Tetragonal Ba2MnMoSe6 from first principles

This crystal was modelled from Ba2CuTeSe6 (I4/m; itself made from Sr2CuTeO6 by substitution) by replacing Te by Mo, then replacing Cu by Mn.

Method
The geometry is from PBEsol (VASP, 520 eV cutoff) under symmetry constraints. Values from the machine-learned potential PET-OMat-S follow a separate relaxation.

Computing times, on virtual CPUs of a shared Intel Xeon server
Method | k-points | One run
PBEsol (VASP) | 7×7×7 | 9.7 min on 16 CPUs
PET-OMat-S | n/a | under 1 s on 1 CPU
One run is the wall time to compute the 10-atom cell from scratch, at fixed geometry with those k-points, plus any analysis of its bands, orbitals and charges, which differs between methods.

A machine-learned potential finds that this structure, once disturbed, distorts and gains at least 42 meV per atom. The formation energy's elemental references include antiferromagnetic fcc Mn. Bulk Ba2MnMoSe6 was computed with parallel spins. At its relaxed geometry under PBEsol, one antiparallel start ends about 65 meV per magnetic atom lower, so the moment, gap and stability given are not the ground state's.

Structure
The crystal is tetragonal, I4/m (No. 87), with a = 6.547 Å, c = 11.459 Å. Its sites are Mn 2a (0, 0, 0); Se 8h (0.158, 0.330, 0), 4e (0, 0, 0.2698); Mo 2b (0, 0, 1/2); Ba 4d (0, 1/2, 1/4).

Properties
Property | Method and value
Formation energy (eV/atom) | PET-OMat-S gives −0.946
Volume per atom (Å³) | PET-OMat-S gives 26.40
Bulk modulus (GPa) | PET-OMat-S gives 44

Stability
At 0 K, PET-OMat-S finds it unstable, with imaginary vibration at the zone centre (down to 105i cm⁻¹).